Relaxed structures: Mg3S2Se

In Mg3S2Se, one S atom in 18 was replaced by P, As or Te. All runs used one cell of 54 atoms, in which the atoms and the lattice relaxed.

Mg3S2Se (Immm), relaxed in r2SCAN:
{"group": "Immm", "cell": {"a": 3.74, "b": 5.301, "c": 11.234}, "sites": [["Mg", "2a", 0, 0, 0], ["Mg", "4i", 0, 0, 0.3254], ["S", "4j", 0, 0.5, 0.3335], ["Se", "2d", 0, 0.5, 0]]}

P substituting for S in Mg3S2Se (Immm), 1 in 18, spin-polarized, relaxed in r2SCAN:
{"group": "Imm2", "cell": {"a": 11.245, "b": 15.936, "c": 11.23}, "sites": [["Mg", "2a", 0, 0, 0.0009], ["Mg", "2a", 0, 0, 0.3253], ["Mg", "2a", 0, 0, 0.6746], ["Mg", "4c", 0.1664, 0.5, 0.1743], ["Mg", "4c", 0.1672, 0.5, 0.823], ["Mg", "4c", 0.1673, 0.5, 0.5014], ["Mg", "4d", 0, 0.3283, 0.6756], ["Mg", "4d", 0, 0.3336, 0.0001], ["Mg", "4d", 0, 0.3338, 0.3254], ["Mg", "8e", 0.1661, 0.1665, 0.1747], ["Mg", "8e", 0.167, 0.1663, 0.4998], ["Mg", "8e", 0.1671, 0.166, 0.8257], ["P", "2b", 0, 0.5, 0.6637], ["S", "2b", 0, 0.5, 0.3314], ["S", "4c", 0.1637, 0, 0.1665], ["S", "4c", 0.1668, 0, 0.8338], ["S", "4d", 0, 0.1656, 0.6666], ["S", "4d", 0, 0.1672, 0.3339], ["S", "8e", 0.1668, 0.3333, 0.1665], ["S", "8e", 0.167, 0.3323, 0.8337], ["Se", "2b", 0, 0.5, 0.0002], ["Se", "4c", 0.167, 0, 0.4996], ["Se", "4d", 0, 0.167, 0.9997], ["Se", "8e", 0.1666, 0.3328, 0.5004]]}

P substituting for S in Mg3S2Se (Immm), 1 in 18, spin-polarized, relaxed in PBEsol:
{"group": "Imm2", "cell": {"a": 11.206, "b": 15.859, "c": 11.181}, "sites": [["Mg", "2a", 0, 0, 0.0003], ["Mg", "2a", 0, 0, 0.3252], ["Mg", "2a", 0, 0, 0.6748], ["Mg", "4c", 0.1665, 0.5, 0.1748], ["Mg", "4c", 0.168, 0.5, 0.5015], ["Mg", "4c", 0.1681, 0.5, 0.8232], ["Mg", "4d", 0, 0.3313, 0.676], ["Mg", "4d", 0, 0.3335, 0.9998], ["Mg", "4d", 0, 0.3337, 0.3252], ["Mg", "8e", 0.1662, 0.1666, 0.175], ["Mg", "8e", 0.1667, 0.1665, 0.5001], ["Mg", "8e", 0.1668, 0.1663, 0.825], ["P", "2b", 0, 0.5, 0.6643], ["S", "2b", 0, 0.5, 0.3327], ["S", "4c", 0.1638, 0, 0.166], ["S", "4c", 0.1666, 0, 0.8337], ["S", "4d", 0, 0.1662, 0.6662], ["S", "4d", 0, 0.1672, 0.3342], ["S", "8e", 0.1666, 0.3334, 0.1661], ["S", "8e", 0.1675, 0.3323, 0.8344], ["Se", "2b", 0, 0.5, 0.9997], ["Se", "4c", 0.1668, 0, 0.4997], ["Se", "4d", 0, 0.167, 0.9998], ["Se", "8e", 0.167, 0.3329, 0.5]]}

As substituting for S in Mg3S2Se (Immm), 1 in 18, spin-polarized, relaxed in r2SCAN:
{"group": "Imm2", "cell": {"a": 11.262, "b": 15.956, "c": 11.243}, "sites": [["As", "2a", 0, 0, 0.337], ["Mg", "2b", 0, 0.5, 0.3251], ["Mg", "2b", 0, 0.5, 0.6751], ["Mg", "2b", 0, 0.5, 0.9985], ["Mg", "4c", 0.1657, 0, 0.8259], ["Mg", "4c", 0.17, 0, 0.1747], ["Mg", "4c", 0.1706, 0, 0.5013], ["Mg", "4d", 0, 0.166, 0.6745], ["Mg", "4d", 0, 0.1664, 0.9999], ["Mg", "4d", 0, 0.1741, 0.324], ["Mg", "8e", 0.1661, 0.3335, 0.8253], ["Mg", "8e", 0.1673, 0.3335, 0.5005], ["Mg", "8e", 0.1676, 0.3337, 0.174], ["S", "2a", 0, 0, 0.6691], ["S", "4c", 0.1631, 0.5, 0.8334], ["S", "4c", 0.1666, 0.5, 0.1666], ["S", "4d", 0, 0.3328, 0.666], ["S", "4d", 0, 0.335, 0.3332], ["S", "8e", 0.1668, 0.1667, 0.8335], ["S", "8e", 0.1673, 0.168, 0.1662], ["Se", "2a", 0, 0, 0.9999], ["Se", "4c", 0.1665, 0.5, 0.4999], ["Se", "4d", 0, 0.333, 0.0004], ["Se", "8e", 0.1666, 0.1673, 0.4995]]}

As substituting for S in Mg3S2Se (Immm), 1 in 18, spin-polarized, relaxed in PBEsol:
{"group": "Imm2", "cell": {"a": 11.226, "b": 15.881, "c": 11.186}, "sites": [["As", "2b", 0, 0.5, 0.6631], ["Mg", "2a", 0, 0, 0.0009], ["Mg", "2a", 0, 0, 0.325], ["Mg", "2a", 0, 0, 0.6751], ["Mg", "4c", 0.1659, 0.5, 0.1744], ["Mg", "4c", 0.1713, 0.5, 0.8251], ["Mg", "4c", 0.1723, 0.5, 0.4984], ["Mg", "4d", 0, 0.3286, 0.6762], ["Mg", "4d", 0, 0.3335, 0.9998], ["Mg", "4d", 0, 0.3338, 0.3255], ["Mg", "8e", 0.1661, 0.1667, 0.175], ["Mg", "8e", 0.1671, 0.1667, 0.4998], ["Mg", "8e", 0.1673, 0.1667, 0.8254], ["S", "2b", 0, 0.5, 0.3325], ["S", "4c", 0.163, 0, 0.1662], ["S", "4c", 0.1663, 0, 0.8334], ["S", "4d", 0, 0.1655, 0.6664], ["S", "4d", 0, 0.1672, 0.3343], ["S", "8e", 0.1665, 0.3336, 0.1662], ["S", "8e", 0.1677, 0.3322, 0.8345], ["Se", "2b", 0, 0.5, 0.9989], ["Se", "4c", 0.1661, 0, 0.5006], ["Se", "4d", 0, 0.1669, 0.9997], ["Se", "8e", 0.167, 0.3327, 0.5002]]}

Te substituting for S in Mg3S2Se (Immm), 1 in 18, relaxed in r2SCAN:
{"group": "Imm2", "cell": {"a": 11.29, "b": 15.989, "c": 11.301}, "sites": [["Mg", "2a", 0, 0, 0.0027], ["Mg", "2a", 0, 0, 0.3237], ["Mg", "2a", 0, 0, 0.6758], ["Mg", "4c", 0.1645, 0.5, 0.1738], ["Mg", "4c", 0.1769, 0.5, 0.8344], ["Mg", "4c", 0.1771, 0.5, 0.49], ["Mg", "4d", 0, 0.3238, 0.676], ["Mg", "4d", 0, 0.3334, 0], ["Mg", "4d", 0, 0.3336, 0.3257], ["Mg", "8e", 0.1667, 0.1667, 0.1745], ["Mg", "8e", 0.1678, 0.1675, 0.4988], ["Mg", "8e", 0.1681, 0.1678, 0.8264], ["S", "2b", 0, 0.5, 0.3305], ["S", "4c", 0.1641, 0, 0.1668], ["S", "4c", 0.1652, 0, 0.8316], ["S", "4d", 0, 0.1651, 0.667], ["S", "4d", 0, 0.1666, 0.3336], ["S", "8e", 0.1667, 0.3334, 0.1665], ["S", "8e", 0.1681, 0.3321, 0.8347], ["Se", "2b", 0, 0.5, 0.0008], ["Se", "4c", 0.1643, 0, 0.5025], ["Se", "4d", 0, 0.1665, 0.9997], ["Se", "8e", 0.1675, 0.3326, 0.4992], ["Te", "2b", 0, 0.5, 0.6644]]}

Te substituting for S in Mg3S2Se (Immm), 1 in 18, relaxed in PBEsol:
{"group": "Imm2", "cell": {"a": 11.241, "b": 15.921, "c": 11.252}, "sites": [["Mg", "2b", 0, 0.5, 0.3239], ["Mg", "2b", 0, 0.5, 0.6766], ["Mg", "2b", 0, 0.5, 0.9976], ["Mg", "4c", 0.1645, 0, 0.826], ["Mg", "4c", 0.1771, 0, 0.1658], ["Mg", "4c", 0.1774, 0, 0.5102], ["Mg", "4d", 0, 0.1663, 0.6746], ["Mg", "4d", 0, 0.1666, 0.0002], ["Mg", "4d", 0, 0.1764, 0.3235], ["Mg", "8e", 0.1668, 0.3334, 0.8252], ["Mg", "8e", 0.1678, 0.3325, 0.5011], ["Mg", "8e", 0.1682, 0.3323, 0.1739], ["S", "2a", 0, 0, 0.6688], ["S", "4c", 0.1644, 0.5, 0.8336], ["S", "4c", 0.1649, 0.5, 0.1684], ["S", "4d", 0, 0.3334, 0.6661], ["S", "4d", 0, 0.3353, 0.3334], ["S", "8e", 0.1667, 0.1666, 0.8339], ["S", "8e", 0.168, 0.1678, 0.1651], ["Se", "2a", 0, 0, 0.9996], ["Se", "4c", 0.1639, 0.5, 0.4972], ["Se", "4d", 0, 0.3335, 0.0004], ["Se", "8e", 0.1672, 0.1673, 0.5005], ["Te", "2a", 0, 0, 0.336]]}
